Relaxed structures: In3Al2PAs4

Films of In3Al2PAs4 with (010) faces were cut to different thicknesses. Each has the bulk's composition, and bare surfaces. Indices refer to the conventional cell of the ordered crystal (Cm). The in-plane lattice was held at the bulk's, and all atoms relaxed.

The (010) surface of In3Al2PAs4 (Cm), 4.2 Å film, relaxed in PBE (GPAW):
20
Lattice="12.6173 -0.0001 0 -2.7965 9.8871 0 0 0 15.1055" pbc="T T F"
As 4.93 4.893 6.148
As -0.396 6.964 6.19
As 6.664 8.908 6.155
As 10.692 2.827 6.322
P 3.732 0.753 6.426
In 6.796 6.458 7.161
Al 10.98 0.585 7.301
In 5.348 2.54 7.274
In -0.167 4.566 7.286
Al 1.224 8.469 7.273
Al 8.931 3.525 7.833
Al 3.273 5.529 7.805
In 10.258 7.484 7.831
In 4.743 9.509 7.819
In 1.886 1.514 7.944
P 8.642 5.697 8.679
As 2.986 7.771 8.784
As 7.311 2.02 8.915
As 1.753 3.964 8.951
As -2.777 9.837 8.957

The (010) surface of In3Al2PAs4 (Cm), 6.3 Å film, relaxed in PBE (GPAW):
30
Lattice="12.6173 -0.0001 0 -2.7965 9.8871 0 0 0 17.211" pbc="T T F"
As -0.632 7.058 6.191
As 6.404 8.967 6.178
P 3.528 0.789 6.306
As 10.387 2.935 6.341
As 4.749 5.023 6.307
In 5.332 2.502 6.839
In -0.179 4.536 6.833
Al 10.938 0.622 6.949
In 6.897 6.467 6.862
Al 1.221 8.481 6.952
In 2.378 1.303 8.605
As 7.27 2.002 8.605
Al 9.365 3.399 8.605
As 1.726 3.911 8.605
Al 3.757 5.379 8.605
P 8.672 5.728 8.605
In -1.87 7.312 8.605
As 2.954 7.798 8.605
In 5.21 9.323 8.605
As -2.757 9.86 8.605
Al 10.938 0.622 10.262
In 6.897 6.467 10.349
Al 1.221 8.481 10.259
In 5.332 2.502 10.372
In -0.179 4.536 10.378
P 3.528 0.789 10.905
As 10.387 2.935 10.87
As 4.749 5.023 10.904
As -0.632 7.058 11.02
As 6.404 8.967 11.033

The (010) surface of In3Al2PAs4 (Cm), 8.4 Å film, relaxed in PBE (GPAW):
40
Lattice="12.6173 -0.0001 0 -2.7965 9.8871 0 0 0 19.3165" pbc="T T F"
As -0.63 7.054 6.144
As 6.444 8.964 6.152
P 3.543 0.797 6.31
As 10.391 2.923 6.335
As 4.725 5.032 6.27
In -0.238 4.561 6.949
In 5.283 2.545 6.966
In 6.816 6.48 6.984
Al 1.152 8.496 7.044
Al 10.894 0.639 7.08
In -2.002 7.357 8.427
In 5.078 9.351 8.427
In 2.298 1.341 8.496
Al 9.282 3.427 8.503
Al 3.624 5.433 8.468
P 8.606 5.731 8.644
As 12.604 0.009 8.722
As 7.217 2.03 8.67
As 1.654 3.928 8.663
As 2.865 7.827 8.68
As 10.572 2.884 10.637
As 4.897 4.952 10.594
As -0.49 6.974 10.646
P 3.695 0.788 10.673
As 6.564 8.872 10.654
Al 11.331 0.489 10.849
In 7.208 6.284 10.82
Al 1.575 8.371 10.814
In 5.705 2.413 10.889
In 0.167 4.408 10.889
Al 3.187 5.582 12.237
In 1.906 1.537 12.332
Al 8.859 3.553 12.273
In 10.194 7.489 12.35
In 4.673 9.505 12.368
As 12.432 0.088 13.047
P 8.453 5.741 13.007
As 2.685 7.866 12.982
As 7.077 2.11 13.173
As 1.534 4.021 13.164
